Cubic Ca2Br3F from first principles

This crystal was built from CaF2 (Immm) by replacing 75% of the F by Br in an ordered pattern.

Method
The DFT code relaxed the cell in r2SCAN, with the DFT code's soft PAW datasets, plane waves to 500 eV, Gaussian smearing of 0.02 eV. That geometry also served for the hybrid HSE06. A copy was also relaxed with PBEsol.

Computing times, on virtual CPUs of a shared AMD EPYC server
Method | k-points | One run
r2SCAN | 4×4×4 | 31 s on 1 CPU
PBEsol | 4×4×4 | 19 s on 1 CPU
r2SCAN+D3(BJ)-ATM | 4×4×4 | 19 s on 1 CPU
HSE06 | 3×3×3 | 40 s on 2 CPUs
One run is the wall time to compute the 12-atom cell from scratch, at fixed geometry with those k-points, plus any analysis of its bands, orbitals and charges, which differs between methods. Semilocal runs correct the energies, forces and stresses of HSE06 for a coarse k-mesh, and a single run's time leaves them out.

A machine-learned potential finds that this structure, once disturbed, distorts and gains at least 196 meV per atom. The formation energy's elemental references include the Br2 molecule. The HSE06 k-mesh is coarse, which can put its gap about 0.05 eV off.

Structure
The crystal is cubic (Pn-3m). Its primitive cell in extended XYZ format, in Å:
12
Lattice="-4.8404 -4.8404 0 -4.8404 4.8404 0 0 0 -6.8453" pbc="T T T"
Br -7.261 0 -5.134
Br -4.84 -2.42 -1.711
Br -2.42 0 -5.134
Br -7.261 0 -1.711
Br -2.42 0 -1.711
Br -4.84 2.42 -5.134
F -4.84 2.42 -1.711
F -4.84 -2.42 -5.134
Ca 0 0 0
Ca -2.42 2.42 -3.423
Ca -2.42 -2.42 -3.423
Ca -4.84 0 0

Properties
Property | Method and value
Band gap (eV) | r2SCAN gives 4.74, HSE06 gives 5.36, PBEsol gives 4.05
Formation energy (eV/atom) | r2SCAN gives −2.577, PBEsol gives −2.363
Volume per atom (Å³) | r2SCAN gives 26.73, PBEsol gives 25.89
Harmonic-mean electron mass (m_e) | r2SCAN gives 0.644, HSE06 gives 0.394, PBEsol gives 0.611
Harmonic-mean hole mass (m_e) | r2SCAN gives 0.72, HSE06 gives 0.68, PBEsol gives 0.66
Mean electronic permittivity | r2SCAN gives 3.08, PBEsol gives 3.41

In r2SCAN the gap is direct in this ordered cell; the valence edge is mainly Br p.

Stability
At 0 K, r2SCAN finds it unstable, with imaginary vibration at the zone centre (down to 171i cm⁻¹).